Relaxed structures: TiCoP

Films of TiCoP with (010) faces were cut to different thicknesses. Each has the bulk's composition, and bare surfaces. The in-plane lattice was held at the bulk's, and all atoms relaxed.

TiCoP (Pnma), relaxed in r2SCAN:
{"group": "Pnma", "cell": {"a": 6.001, "b": 3.532, "c": 6.788}, "sites": [["Co", "4c", 0.1388, 0.25, 0.4374], ["P", "4c", 0.2322, 0.75, 0.6205], ["Ti", "4c", 0.0234, 0.25, 0.8209]]}

TiCoP (Pnma), relaxed in PBEsol:
{"group": "Pnma", "cell": {"a": 5.962, "b": 3.515, "c": 6.768}, "sites": [["Co", "4c", 0.1399, 0.25, 0.4379], ["P", "4c", 0.2323, 0.75, 0.6214], ["Ti", "4c", 0.024, 0.25, 0.8214]]}

TiCoP (Pnma), relaxed in r2SCAN+rVV10:
{"group": "Pnma", "cell": {"a": 5.987, "b": 3.525, "c": 6.776}, "sites": [["Co", "4c", 0.139, 0.25, 0.4374], ["P", "4c", 0.2323, 0.75, 0.6207], ["Ti", "4c", 0.0235, 0.25, 0.821]]}

The (010) surface of TiCoP (Pnma), 3.5 Å film, relaxed in r2SCAN:
12
Lattice="6.7884 0 0 0 6.0008 0 0 0 14.7576" pbc="T T F"
P 4.163 1.339 6.255
P 6.02 4.34 6.255
Co 6.293 2.07 6.719
Co 3.889 5.07 6.719
Ti 2.161 2.809 6.768
Ti 1.233 5.81 6.768
Ti 5.555 0.191 7.99
Co 2.899 0.931 8.038
Ti 4.627 3.192 7.99
Co 0.495 3.931 8.038
P 0.769 1.661 8.503
P 2.626 4.662 8.503

The (010) surface of TiCoP (Pnma), 3.5 Å film, relaxed in PBEsol:
12
Lattice="6.7677 0 0 0 5.9622 0 0 0 14.7576" pbc="T T F"
P 4.178 1.338 6.261
P 5.973 4.319 6.261
Co 6.285 2.061 6.727
Co 3.867 5.042 6.727
Ti 2.168 2.792 6.761
Ti 1.216 5.773 6.761
Ti 5.552 0.189 7.997
Co 2.901 0.92 8.03
Ti 4.599 3.17 7.997
Co 0.483 3.901 8.03
P 0.794 1.643 8.496
P 2.589 4.624 8.496

The (010) surface of TiCoP (Pnma), 3.5 Å film, relaxed in r2SCAN+rVV10:
12
Lattice="6.7755 0 0 0 5.987 0 0 0 14.7576" pbc="T T F"
P 4.155 1.332 6.251
P 6.008 4.326 6.251
Co 6.285 2.06 6.718
Co 3.878 5.053 6.718
Ti 2.153 2.808 6.763
Ti 1.235 5.801 6.763
Ti 5.54 0.186 7.995
Co 2.897 0.934 8.039
Ti 4.623 3.179 7.995
Co 0.491 3.927 8.039
P 0.767 1.661 8.507
P 2.621 4.655 8.507

The (010) surface of TiCoP (Pnma), 5.3 Å film, relaxed in r2SCAN:
18
Lattice="6.7884 0 0 0 6.0008 0 0 0 16.5152" pbc="T T F"
P 4.255 1.387 6.404
P 5.928 4.387 6.404
Co 6.402 2.203 6.563
Ti 2.236 2.813 6.637
Co 3.781 5.203 6.563
Ti 1.158 5.814 6.637
Ti 5.503 0.087 8.258
Co 2.868 0.9 8.258
P 0.718 1.621 8.258
Ti 4.679 3.088 8.258
Co 0.526 3.9 8.258
P 2.677 4.621 8.258
Ti 2.236 2.813 9.878
Ti 1.158 5.814 9.878
Co 6.402 2.203 9.952
Co 3.781 5.203 9.952
P 4.255 1.387 10.111
P 5.928 4.387 10.111

The (010) surface of TiCoP (Pnma), 5.3 Å film, relaxed in PBEsol:
18
Lattice="6.7677 0 0 0 5.9622 0 0 0 16.5152" pbc="T T F"
P 4.25 1.379 6.414
P 5.902 4.36 6.414
Co 6.379 2.182 6.569
Ti 2.231 2.793 6.637
Co 3.772 5.163 6.569
Ti 1.153 5.774 6.637
Ti 5.497 0.101 8.258
Co 2.887 0.898 8.258
P 0.74 1.607 8.258
Ti 4.654 3.082 8.258
Co 0.497 3.879 8.258
P 2.644 4.589 8.258
Co 6.379 2.182 9.946
Ti 2.231 2.793 9.878
Co 3.772 5.163 9.946
Ti 1.153 5.774 9.878
P 4.25 1.379 10.102
P 5.902 4.36 10.102

The (010) surface of TiCoP (Pnma), 5.3 Å film, relaxed in r2SCAN+rVV10:
18
Lattice="6.7755 0 0 0 5.987 0 0 0 16.5152" pbc="T T F"
P 4.246 1.383 6.403
P 5.917 4.376 6.403
Co 6.391 2.195 6.563
Ti 2.229 2.809 6.632
Co 3.773 5.188 6.563
Ti 1.159 5.803 6.632
Ti 5.492 0.088 8.258
Co 2.868 0.898 8.258
P 0.719 1.617 8.258
Ti 4.671 3.081 8.258
Co 0.52 3.892 8.258
P 2.668 4.611 8.258
Ti 2.229 2.809 9.883
Ti 1.159 5.803 9.883
Co 6.391 2.195 9.953
Co 3.773 5.188 9.953
P 4.246 1.383 10.112
P 5.917 4.376 10.112

The (010) surface of TiCoP (Pnma), 7.0 Å film, relaxed in r2SCAN:
24
Lattice="6.7884 0 0 0 6.0008 0 0 0 18.2727" pbc="T T F"
P 4.29 1.372 6.374
P 5.893 4.372 6.374
Co 6.409 2.2 6.576
Ti 2.249 2.772 6.636
Co 3.774 5.201 6.576
Ti 1.145 5.773 6.636
Ti 5.536 0.106 8.221
Co 2.921 0.878 8.239
Ti 4.647 3.107 8.221
Co 0.473 3.879 8.239
P 0.765 1.61 8.275
P 2.629 4.611 8.275
P 4.159 1.39 9.998
Co 6.315 2.122 10.034
P 6.024 4.391 9.998
Co 3.868 5.122 10.034
Ti 2.142 2.894 10.051
Ti 1.252 5.895 10.051
Ti 5.643 0.228 11.637
Ti 4.539 3.228 11.637
Co 3.015 0.8 11.697
Co 0.38 3.801 11.697
P 0.895 1.629 11.899
P 2.499 4.629 11.899

The (010) surface of TiCoP (Pnma), 7.0 Å film, relaxed in PBEsol:
24
Lattice="6.7677 0 0 0 5.9622 0 0 0 18.2727" pbc="T T F"
P 4.284 1.368 6.386
P 5.867 4.349 6.386
Co 6.386 2.185 6.586
Ti 2.242 2.752 6.646
Co 3.765 5.166 6.586
Ti 1.142 5.733 6.646
Ti 5.526 0.117 8.227
Co 2.925 0.879 8.24
Ti 4.626 3.098 8.227
Co 0.459 3.86 8.24
P 0.775 1.598 8.281
P 2.609 4.579 8.281
P 4.159 1.383 9.992
Co 6.309 2.102 10.032
Ti 2.142 2.864 10.046
P 5.993 4.364 9.992
Co 3.843 5.083 10.032
Ti 1.242 5.846 10.046
Ti 5.626 0.229 11.627
Ti 4.525 3.21 11.627
Co 3.002 0.796 11.687
Co 0.381 3.777 11.687
P 0.901 1.613 11.887
P 2.483 4.594 11.887

The (010) surface of TiCoP (Pnma), 7.0 Å film, relaxed in r2SCAN+rVV10:
24
Lattice="6.7755 0 0 0 5.987 0 0 0 18.2727" pbc="T T F"
P 4.28 1.369 6.377
P 5.883 4.363 6.377
Co 6.4 2.194 6.576
Ti 2.241 2.772 6.63
Co 3.763 5.187 6.576
Ti 1.146 5.766 6.63
Ti 5.526 0.108 8.223
Co 2.917 0.875 8.243
Ti 4.637 3.101 8.223
Co 0.47 3.869 8.243
P 0.767 1.607 8.276
P 2.621 4.6 8.276
P 4.155 1.387 9.996
Co 6.305 2.118 10.03
Ti 2.139 2.886 10.05
P 6.008 4.38 9.996
Co 3.858 5.112 10.03
Ti 1.249 5.879 10.05
Ti 5.629 0.221 11.643
Ti 4.534 3.215 11.643
Co 3.012 0.8 11.697
Co 0.375 3.793 11.697
P 0.892 1.624 11.895
P 2.496 4.618 11.895
